Relaxed structures: Rh5PdSe8

In Rh5PdSe8, one Se atom in 16 (next to 1 Pd and 3 Rh) was replaced by S, Te or I. All runs used one cell of 28 atoms, in which the atoms and the lattice relaxed.

Rh5PdSe8 (F222), relaxed in PBEsol:
{"group": "F222", "cell": {"a": 10.215, "b": 10.253, "c": 10.319}, "sites": [["Pd", "4a", 0, 0, 0], ["Rh", "4d", 0.25, 0.25, 0.75], ["Rh", "16k", 0.1252, 0.1253, 0.3745], ["Se", "16k", 0.1178, 0.1167, 0.6148], ["Se", "16k", 0.1353, 0.136, 0.1371]]}

S substituting for Se (next to 1 Pd and 3 Rh) in Rh5PdSe8 (F222), 1 in 16, relaxed in PBEsol:
28
Lattice="-5.1497 0.0081 -5.0589 -5.1378 0.0005 5.0471 -0.0085 10.2998 -0.0074" pbc="T T T"
Se -6.344 3.97 -3.855
Se -3.969 6.333 -3.841
Rh -6.438 6.454 -3.799
Rh -7.696 2.565 -2.508
S -1.448 1.437 -1.394
Se -3.747 3.74 -1.365
Se -6.56 6.58 -1.363
Se -8.897 8.915 -1.364
Rh -3.785 1.295 -1.275
Rh -1.302 3.779 -1.273
Rh -9.001 6.45 -1.269
Rh -6.436 9.017 -1.272
Se -6.284 1.191 -1.175
Se -3.957 9.122 -1.232
Pd -5.147 5.159 -0.005
Se -3.957 1.197 1.212
Rh -9.007 3.861 1.244
Rh -3.854 9.018 1.25
Se -6.332 9.126 1.213
Rh -6.443 1.299 1.324
Se -8.9 1.411 1.32
Se -6.564 3.742 1.335
Se -3.735 6.576 1.349
Se -1.407 8.909 1.333
Rh -7.702 7.705 2.526
Se -3.965 3.959 3.826
Se -6.325 6.278 3.829
Pd -5.226 0.089 4.953

S substituting for Se (next to 1 Pd and 3 Rh) in Rh5PdSe8 (F222), 1 in 16, relaxed in r2SCAN:
28
Lattice="-5.216 0.0114 -5.0698 -5.2047 0.0024 5.0587 -0.0136 10.4186 -0.0087" pbc="T T T"
Se -6.411 4.026 -3.843
Se -4.035 6.398 -3.831
Rh -7.799 2.602 -2.516
Rh -2.606 7.8 -2.525
S -1.478 1.466 -1.397
Se -3.785 3.777 -1.358
Se -6.656 6.665 -1.359
Se -9.011 9.016 -1.353
Rh -3.841 1.318 -1.28
Rh -1.325 3.832 -1.28
Rh -9.117 6.535 -1.276
Rh -6.532 9.121 -1.277
Se -6.358 1.198 -1.204
Se -4.026 9.237 -1.248
Pd -5.215 5.219 -0.011
Se -4.017 1.2 1.237
Se -6.404 9.239 1.236
Rh -6.529 1.32 1.316
Se -9.004 1.433 1.318
Se -6.654 3.779 1.33
Rh -9.115 3.901 1.251
Rh -1.316 6.525 1.263
Se -3.779 6.654 1.343
Se -1.435 9.004 1.33
Rh -3.9 9.114 1.262
Se -4.027 4.014 3.817
Se -6.399 6.354 3.818
Pd -5.299 0.096 4.964

Te substituting for Se (next to 1 Pd and 3 Rh) in Rh5PdSe8 (F222), 1 in 16, relaxed in PBEsol:
28
Lattice="-5.1534 0.0015 -5.1377 -5.1316 -0.0008 5.116 -0.0007 10.3638 -0.0022" pbc="T T T"
Pd -5.053 10.286 -5.038
Se -6.336 4.002 -3.931
Se -3.956 6.369 -3.937
Rh -3.848 3.884 -3.838
Se -6.551 8.914 -3.743
Rh -2.6 7.798 -2.594
Se -3.745 3.765 -1.385
Se -6.557 6.599 -1.417
Se -8.879 8.915 -1.411
Se -6.418 1.183 -1.293
Rh -3.94 1.299 -1.259
Te -1.36 1.392 -1.35
Rh -1.284 3.965 -1.278
Rh -6.445 9.068 -1.309
Se -9.085 4.003 -1.211
Se -3.963 9.171 -1.204
Pd -5.157 5.202 -0.025
Se -3.926 1.162 1.211
Rh -6.395 1.298 1.187
Se -6.329 9.17 1.173
Rh -1.294 6.476 1.261
Rh -3.846 9.048 1.28
Se -8.847 1.432 1.406
Se -6.526 3.764 1.377
Se -3.746 6.589 1.374
Rh -2.591 2.614 2.533
Rh -3.864 6.477 3.825
Se -6.35 6.442 3.89

Te substituting for Se (next to 1 Pd and 3 Rh) in Rh5PdSe8 (F222), 1 in 16, relaxed in r2SCAN:
28
Lattice="-5.2407 -0.0134 -5.1031 -5.2433 -0.0054 5.1063 0.019 10.4907 0.0083" pbc="T T T"
Pd -5.12 10.386 -4.987
Se -6.419 4.049 -3.854
Se -4.043 6.431 -3.867
Se -3.788 3.797 -1.351
Se -6.68 6.67 -1.363
Se -9.011 9.005 -1.363
Se -6.493 1.173 -1.302
Rh -3.979 1.314 -1.257
Te -1.395 1.407 -1.306
Rh -1.307 3.987 -1.263
Rh -6.557 9.15 -1.279
Se -4.049 9.29 -1.228
Pd -5.241 5.243 0.005
Se -4.046 1.17 1.243
Rh -6.54 1.309 1.224
Se -6.414 9.285 1.231
Rh -9.147 3.914 1.294
Rh -1.32 6.562 1.276
Rh -3.907 9.152 1.285
Se -9.007 1.446 1.394
Se -6.674 3.792 1.373
Se -3.79 6.677 1.362
Se -1.438 9.016 1.38
Rh -2.64 2.639 2.531
Rh -7.867 7.876 2.536
Rh -3.915 6.566 3.821
Se -4.044 4.064 3.875
Se -6.429 6.495 3.861

I substituting for Se (next to 1 Pd and 3 Rh) in Rh5PdSe8 (F222), 1 in 16, relaxed in PBEsol:
28
Lattice="-5.1499 -0.0072 -5.1502 -5.1544 -0.0001 5.1548 0.0073 10.3315 0.0072" pbc="T T T"
Pd -5 10.181 -5.001
Se -3.955 6.357 -3.956
Rh -3.863 3.867 -3.863
Se -6.344 3.979 -3.93
Se -3.721 1.423 -3.721
Se -6.561 8.877 -3.72
Rh -2.592 7.773 -2.592
Se -3.752 3.773 -1.4
Se -6.558 6.559 -1.404
Se -8.874 8.877 -1.407
Rh -3.942 1.3 -1.281
I -1.324 1.354 -1.324
Rh -1.285 3.97 -1.286
Rh -6.444 9.017 -1.29
Se -6.384 1.191 -1.229
Se -9.084 3.979 -1.19
Se -1.208 6.404 -1.208
Se -3.969 9.125 -1.195
Pd -5.157 5.174 -0.003
Se -3.949 1.191 1.205
Rh -6.435 1.3 1.212
Se -6.349 9.125 1.185
Rh -1.302 6.457 1.288
Rh -3.856 9.041 1.298
Se -6.554 3.773 1.402
Se -3.755 6.574 1.399
Rh -2.603 2.604 2.552
Rh -3.866 6.457 3.853

I substituting for Se (next to 1 Pd and 3 Rh) in Rh5PdSe8 (F222), 1 in 16, relaxed in r2SCAN:
28
Lattice="-5.1943 -0.0082 -5.1943 -5.2004 0 5.2004 0.0082 10.4437 0.0082" pbc="T T T"
Pd -5.028 10.273 -5.028
Se -6.401 4.027 -3.965
Se -3.985 6.421 -3.985
Rh -3.892 3.908 -3.892
Se -3.758 1.446 -3.758
Se -6.621 8.968 -3.748
Rh -2.612 7.856 -2.612
Se -3.788 3.814 -1.415
Se -6.613 6.633 -1.413
Se -8.948 8.968 -1.42
Rh -3.974 1.325 -1.304
I -1.327 1.359 -1.327
Rh -1.307 4.004 -1.307
Rh -6.503 9.105 -1.303
Se -6.435 1.206 -1.235
Se -9.166 4.027 -1.201
Se -1.219 6.457 -1.219
Se -4.001 9.233 -1.207
Pd -5.199 5.229 0.001
Se -3.988 1.199 1.212
Rh -6.504 1.325 1.227
Se -6.408 9.233 1.2
Rh -1.316 6.532 1.312
Rh -3.887 9.13 1.313
Se -6.616 3.814 1.412
Se -3.784 6.649 1.416
Rh -2.629 2.634 2.571
Rh -3.889 6.532 3.885
